Relaxed structures: PtNiPb2O6

One point defect at a time was put into PtNiPb2O6: O vacancy (site 2 of 2); Pt vacancy; Pb vacancy (site 1 of 2). The perfect cell has 40 atoms. Its lattice was held, and the atoms relaxed.

A neutral O vacancy (site 2 of 2) in PtNiPb2O6 (R3), 40-atom cell, spin-polarized, not the ground state, relaxed in r2SCAN:
39
Lattice="0 -6.4268 -4.6402 -5.5658 3.2134 -4.6402 5.5658 3.2134 -4.6402" pbc="T T T"
Pb -2.764 -1.716 -11.198
Pb 2.745 -1.715 -11.243
Pb 0.003 3.212 -11.233
O 1.679 0.449 -10.883
O -1.261 1.192 -10.923
O -0.443 -1.705 -10.849
Pt -0.002 0.037 -9.859
Pb 5.549 -3.207 -9.283
Pb 2.8 1.584 -9.261
Pb -2.794 1.603 -9.243
O -2.352 -3.13 -8.952
Pb 0.031 -3.139 -8.778
O -1.625 -0.222 -8.65
O 3.948 -0.243 -8.671
O 0.576 1.635 -8.704
O 3.372 -3.296 -8.647
O -4.585 -1.292 -8.63
O -1.686 3.509 -8.593
O 1.074 4.637 -8.604
O 1.067 -1.023 -8.5
Ni -2.82 -1.632 -7.678
Ni 2.807 -1.595 -7.662
Ni 0.087 3.332 -7.631
Pb -0.03 0.159 -6.634
O -0.405 -4.876 -6.266
O 1.683 -2.844 -6.251
O -1.118 -1.969 -6.311
O -3.17 -0.125 -6.259
O 4.391 2.106 -6.282
O -4.012 2.726 -6.33
O 2.3 -0.087 -6.205
O 1.442 2.732 -6.171
Pt -2.774 1.56 -5.269
Pt 0.015 -3.225 -5.226
Pt 2.779 1.569 -5.175
O 0.604 -1.71 -4.034
O -1.757 0.334 -4.007
O 1.306 1.175 -3.896
Ni 0.021 -0.057 -3.057

A neutral O vacancy (site 2 of 2) in PtNiPb2O6 (R3), 40-atom cell, spin-polarized, not the ground state, relaxed in PBEsol (doubtful):
39
Lattice="0 -6.4421 -4.4433 -5.579 3.221 -4.4433 5.579 3.221 -4.4433" pbc="T T T"
Pb 0.008 -0.004 -13.149
Pb 0.015 3.208 -10.753
Pb 2.782 -1.667 -10.656
Pb -2.776 -1.678 -10.642
O -0.429 -1.74 -10.474
O 1.714 0.452 -10.452
O -1.216 1.235 -10.535
Pt -0.015 0.008 -9.496
O -2.321 -3.122 -8.632
Pb -2.803 1.615 -8.64
Pb 2.721 1.617 -8.494
Pb 0.022 -3.133 -8.354
O -1.663 -0.388 -8.386
O 3.318 -3.255 -8.32
O 3.987 -0.359 -8.312
O 0.351 1.603 -8.267
O -4.525 -1.203 -8.232
O 1.084 -1.097 -8.204
O -1.649 3.65 -8.199
O 1.153 4.5 -8.25
Ni -2.788 -1.64 -7.278
Ni 2.819 -1.614 -7.306
Ni 0.046 3.345 -7.319
O -1.043 -2.09 -6.299
Pb -0.065 0.088 -6.284
O 1.684 -2.854 -6.085
O 4.431 2.032 -6.061
O -4.013 2.754 -6.112
O -0.398 -4.929 -6.028
O -3.218 -0.127 -5.993
O 2.294 -0.078 -6
O 1.488 2.785 -6.027
Pt -2.748 1.586 -5.089
Pt 0.01 -3.243 -5.04
Pt 2.782 1.597 -4.993
O 0.464 -1.667 -3.892
O -1.67 0.507 -3.8
O 1.268 1.26 -3.744
Ni 0.012 -0.003 -2.92

A neutral Pt vacancy in PtNiPb2O6 (R3), 40-atom cell, spin-polarized, not the ground state, relaxed in r2SCAN:
{"group": "R-3", "cell": {"a": 11.132, "c": 13.921}, "sites": [["Ni", "3b", 0, 0, 0.5], ["Ni", "9d", 0, 0.5, 0.5], ["O", "18f", 0.0018, 0.1844, 0.7376], ["O", "18f", 0.0158, 0.7089, 0.726], ["O", "18f", 0.0273, 0.8521, 0.9006], ["O", "18f", 0.0569, 0.1981, 0.4372], ["Pb", "6c", 0, 0, 0.1895], ["Pb", "18f", 0.0108, 0.5081, 0.2624], ["Pt", "9e", 0, 0.5, 0]]}

A neutral Pt vacancy in PtNiPb2O6 (R3), 40-atom cell, spin-polarized, not the ground state, relaxed in PBEsol (doubtful):
{"group": "R-3", "cell": {"a": 11.158, "c": 13.33}, "sites": [["Ni", "3a", 0, 0, 0], ["Ni", "9e", 0, 0.5, 0], ["O", "18f", 0.0025, 0.8105, 0.2435], ["O", "18f", 0.0121, 0.2999, 0.2363], ["O", "18f", 0.0467, 0.1872, 0.4097], ["O", "18f", 0.0529, 0.8622, 0.9346], ["Pb", "6c", 0, 0, 0.3116], ["Pb", "18f", 0.0062, 0.5011, 0.7617], ["Pt", "9d", 0, 0.5, 0.5]]}

A neutral Pb vacancy (site 1 of 2) in PtNiPb2O6 (R3), 40-atom cell, spin-polarized, not the ground state, relaxed in r2SCAN:
{"group": "R3", "cell": {"a": 11.132, "c": 13.921}, "sites": [["Ni", "3a", 0, 0, 0.8011], ["Ni", "9b", 0.0036, 0.4955, 0.7814], ["O", "9b", 0.0329, 0.363, 0.2198], ["O", "9b", 0.0348, 0.8655, 0.2245], ["O", "9b", 0.0382, 0.6721, 0.7111], ["O", "9b", 0.0431, 0.1808, 0.7119], ["O", "9b", 0.1224, 0.676, 0.2163], ["O", "9b", 0.1384, 0.454, 0.7205], ["O", "9b", 0.1561, 0.0194, 0.3837], ["O", "9b", 0.1776, 0.1423, 0.8647], ["Pb", "3a", 0, 0, 0.5306], ["Pb", "9b", 0.1674, 0.8285, 0.8447], ["Pb", "9b", 0.1684, 0.8296, 0.343], ["Pt", "3a", 0, 0, 0.2973], ["Pt", "9b", 0.1678, 0.8276, 0.624]]}

A neutral Pb vacancy (site 1 of 2) in PtNiPb2O6 (R3), 40-atom cell, spin-polarized, not the ground state, relaxed in PBEsol:
{"group": "R3", "cell": {"a": 11.158, "c": 13.33}, "sites": [["Ni", "3a", 0, 0, 0.2013], ["Ni", "9b", 0.1631, 0.34, 0.5505], ["O", "9b", 0.0041, 0.7923, 0.4549], ["O", "9b", 0.009, 0.3008, 0.4471], ["O", "9b", 0.016, 0.2118, 0.9469], ["O", "9b", 0.0266, 0.1577, 0.6151], ["O", "9b", 0.041, 0.6669, 0.6272], ["O", "9b", 0.0465, 0.8652, 0.1425], ["O", "9b", 0.1744, 0.1314, 0.7785], ["O", "9b", 0.1775, 0.0465, 0.2894], ["Pb", "3a", 0, 0, 0.4674], ["Pb", "9b", 0.0047, 0.5046, 0.4783], ["Pb", "9b", 0.0061, 0.5061, 0.9785], ["Pt", "3a", 0, 0, 0.7059], ["Pt", "9b", 0.0051, 0.5024, 0.711]]}
